Relaxed structures: LiFePb2O6

The outermost plane of Pb on both faces of a (010) film of LiFePb2O6 was replaced by Zr, Sn or Hf. The film has 40 atoms in its cell. They relaxed, at the in-plane lattice that an earlier step gave it.

A (010) film of LiFePb2O6, about 8 Å thick (on the ordered crystal's own axes), spin-polarized, not the ground state, relaxed in PBEsol:
40
Lattice="11.0071 -0.0001 0 -0.9865 6.0641 0 0 0 20.0311" pbc="T T F"
O 8.653 4.004 7.031
O 0.875 5.092 7.031
O 10.562 0.274 7.082
Li 5.257 1.516 7.106
O -0.048 2.758 7.082
Pb 2.242 3.3 7.311
Pb 7.285 5.796 7.311
O 3.512 1.535 7.38
O 7.001 1.497 7.38
Fe -0.74 4.548 7.483
Fe -0.247 1.516 8.403
O 6.414 4.352 8.685
O 3.113 4.744 8.685
Pb 2.682 0.226 8.863
Pb 7.832 2.806 8.863
O 8.998 0.806 9.168
O 1.516 2.226 9.168
O 9.936 3.173 9.202
O -0.409 5.923 9.202
Li 4.764 4.548 9.548
Li -0.74 4.548 10.484
O 4.432 3.173 10.829
O 5.095 5.923 10.829
O 3.495 0.806 10.863
O 7.019 2.226 10.863
Pb 8.186 0.225 11.168
Pb 2.328 2.806 11.168
O 0.91 4.352 11.346
O 8.617 4.744 11.346
Fe 5.257 1.516 11.628
Fe 4.764 4.548 12.548
O 1.498 1.497 12.651
O 9.016 1.535 12.651
Pb 7.746 3.3 12.72
Pb 1.781 5.796 12.72
O 5.058 0.274 12.949
Li -0.247 1.516 12.925
O 5.455 2.758 12.949
O 3.149 4.004 13
O 6.378 5.092 13

A (010) film of LiFePb2O6, about 8 Å thick (on the ordered crystal's own axes), with Zr for the outermost Pb, spin-polarized, relaxed in PBEsol:
40
Lattice="11.0071 -0.0001 0 -0.9865 6.0641 0 0 0 18.9634" pbc="T T F"
Li 5.257 1.516 6.2
O 10.406 0.323 6.342
O 0.108 2.709 6.342
O 7.046 1.238 6.514
O 3.468 1.794 6.514
O 8.632 4.154 6.524
O 0.896 4.942 6.524
Zr 2.12 3.148 6.968
Zr 7.408 5.948 6.968
Fe -0.74 4.548 7.098
Fe -0.247 1.516 7.632
O 3.166 4.403 8.022
O 6.361 4.693 8.022
Pb 2.836 0.18 8.208
Pb 7.678 2.852 8.208
O 10.047 3.332 8.406
O -0.52 5.764 8.406
O 9.179 0.882 8.542
O 1.335 2.15 8.542
Li 4.764 4.548 8.998
Li -0.74 4.548 9.965
O 3.676 0.882 10.422
O 6.838 2.15 10.422
O 4.544 3.332 10.557
O 4.984 5.764 10.557
Pb 8.34 0.18 10.755
Pb 2.174 2.852 10.755
O 8.67 4.403 10.942
O 0.857 4.693 10.942
Fe 5.257 1.516 11.332
Fe 4.764 4.548 11.865
Zr 7.623 3.148 11.996
Zr 1.904 5.948 11.996
O 1.542 1.238 12.449
O 8.972 1.794 12.449
O 3.128 4.154 12.44
O 6.399 4.942 12.44
O 4.903 0.323 12.621
O 5.611 2.709 12.621
Li -0.247 1.516 12.763

A (010) film of LiFePb2O6, about 8 Å thick (on the ordered crystal's own axes), with Sn for the outermost Pb, spin-polarized, relaxed in PBEsol:
40
Lattice="11.0071 -0.0001 0 -0.9865 6.0641 0 0 0 18.9634" pbc="T T F"
Li 5.257 1.516 6.406
O 8.439 4.121 6.42
O 1.088 4.975 6.42
O 10.129 0.475 6.469
O 0.385 2.557 6.469
O 7.014 1.123 6.798
O 3.5 1.909 6.798
Fe -0.74 4.548 6.989
Sn 2.157 3.363 7.131
Sn 7.37 5.733 7.131
Fe -0.247 1.516 7.776
Pb 2.744 0.307 8.13
Pb 7.77 2.725 8.13
O 6.317 4.339 8.096
O 3.211 4.757 8.096
O 9.881 3.225 8.447
O -0.354 5.871 8.447
O 9.048 0.771 8.767
O 1.466 2.261 8.767
Li 4.764 4.548 9.126
Li -0.74 4.548 9.838
O 3.544 0.771 10.197
O 6.97 2.261 10.197
O 4.378 3.225 10.516
O 5.15 5.871 10.516
Pb 8.247 0.306 10.833
Pb 2.266 2.725 10.833
O 0.813 4.339 10.868
O 8.714 4.757 10.868
Fe 5.257 1.516 11.188
Sn 7.66 3.363 11.832
Sn 1.867 5.733 11.832
Fe 4.764 4.548 11.974
O 1.51 1.123 12.166
O 9.004 1.909 12.166
O 4.625 0.475 12.494
O 5.888 2.557 12.494
O 2.935 4.121 12.543
O 6.592 4.975 12.543
Li -0.247 1.516 12.557

A (010) film of LiFePb2O6, about 8 Å thick (on the ordered crystal's own axes), with Hf for the outermost Pb, spin-polarized, relaxed in PBEsol:
40
Lattice="11.0071 -0.0001 0 -0.9865 6.0641 0 0 0 18.9634" pbc="T T F"
Li 5.257 1.516 6.239
O 10.341 0.351 6.345
O 0.173 2.681 6.345
O 8.624 4.173 6.526
O 0.903 4.923 6.526
O 7.044 1.212 6.573
O 3.47 1.82 6.573
Hf 2.112 3.161 7.03
Hf 7.416 5.935 7.03
Fe -0.74 4.548 7.097
Fe -0.247 1.516 7.629
O 3.167 4.459 8.032
O 6.361 4.637 8.032
Pb 2.821 0.192 8.187
Pb 7.692 2.84 8.187
O 10.032 3.329 8.394
O -0.504 5.767 8.394
O 9.16 0.85 8.596
O 1.354 2.182 8.596
Li 4.764 4.548 9.012
Li -0.74 4.548 9.952
O 3.657 0.85 10.367
O 6.857 2.182 10.367
O 4.528 3.329 10.569
O 4.999 5.767 10.569
Pb 8.325 0.192 10.777
Pb 2.189 2.84 10.777
O 8.67 4.459 10.932
O 0.857 4.637 10.932
Fe 5.257 1.516 11.335
Hf 7.615 3.161 11.934
Fe 4.764 4.548 11.866
Hf 1.912 5.935 11.934
O 1.54 1.212 12.391
O 8.974 1.82 12.391
O 3.121 4.173 12.437
O 6.407 4.923 12.437
O 4.837 0.351 12.618
O 5.677 2.681 12.618
Li -0.247 1.516 12.724
